Computed properties of NaIrSe2 (R3m)

NaIrSe2 was modelled from KIrSe2 (R3m) by replacing K by Na.

How was it computed?
Structure relaxed by r2SCAN in the program VASP. Also run on that structure: the hybrid HSE06 (VASP).

Computing times, on virtual CPUs of a shared AMD EPYC server
Method | k-points | One run
r2SCAN (VASP) | 8×8×8 | 74 s on 1 CPU
MGGAC (VASP) | 8×8×8 | 1.7 min on 1 CPU
M11 (VASP) | 5×5×5 | 14 min on 6 CPUs
HSE06 (VASP) | 5×5×5 | 7.1 min on 6 CPUs
One run is the wall time to compute the 4-atom cell from scratch, at fixed geometry with those k-points, plus any analysis of its bands, orbitals and charges, which differs between methods.

Spin-orbit coupling is left out of the properties listed below, though the crystal holds Ir. For the thermal conductivity, force constants were fitted to randomly displaced supercells, with k-meshes of their own, for the phonons' Boltzmann equation with three-phonon, four-phonon and isotope scattering. The crystal is perfect, ordered and at its 0 K volume, and conduction and scattering by electrons are left out. With r2SCAN or PBEsol, half of about 90 measured crystals came within a fifth and nine in ten within a factor of 2, not counting the softest and most anharmonic, for which no value is given. Where no program gave Born charges under r2SCAN, PBEsol's were used, which in eleven tests changed a value by up to 4%. A learned potential lacks long-range dipole forces, and is typically 10 to 25% from DFT.

What does the calculation predict?
Band gap (eV): r2SCAN gives 0.94, HSE06 gives 1.64
Formation energy (eV/atom): r2SCAN gives −0.718
Volume per atom (Å³): r2SCAN gives 20.87
Mean lattice thermal conductivity at 300 K (W/(m K)): r2SCAN gives 6.01

In r2SCAN the gap is indirect; the valence edge is mainly Ir d and Se p; the conduction edge is mainly Ir d. M11 typically makes a semiconductor's gap 4.2 eV too wide. The hybrid M11 in the program VASP disagrees on the band gap, giving 5.98 eV. LDA in the program GPAW disagrees on the band gap, giving 0.46 eV.

What is known of its stability?
At 0 K, PBEsol in the program VASP finds no imaginary vibration at the zone centre.

Where are the atoms?
The crystal is trigonal (R3m). Its primitive cell in fractional coordinates:
a, b, c = 3.805, 3.805, 7.012 Å; α, β, γ = 105.74°, 90°, 120°
Na 0.0021 0.0042 0.0062
Se 0.5637 0.1274 0.6911
Se 0.7727 0.5454 0.3181
Ir 0.168 0.3361 0.5041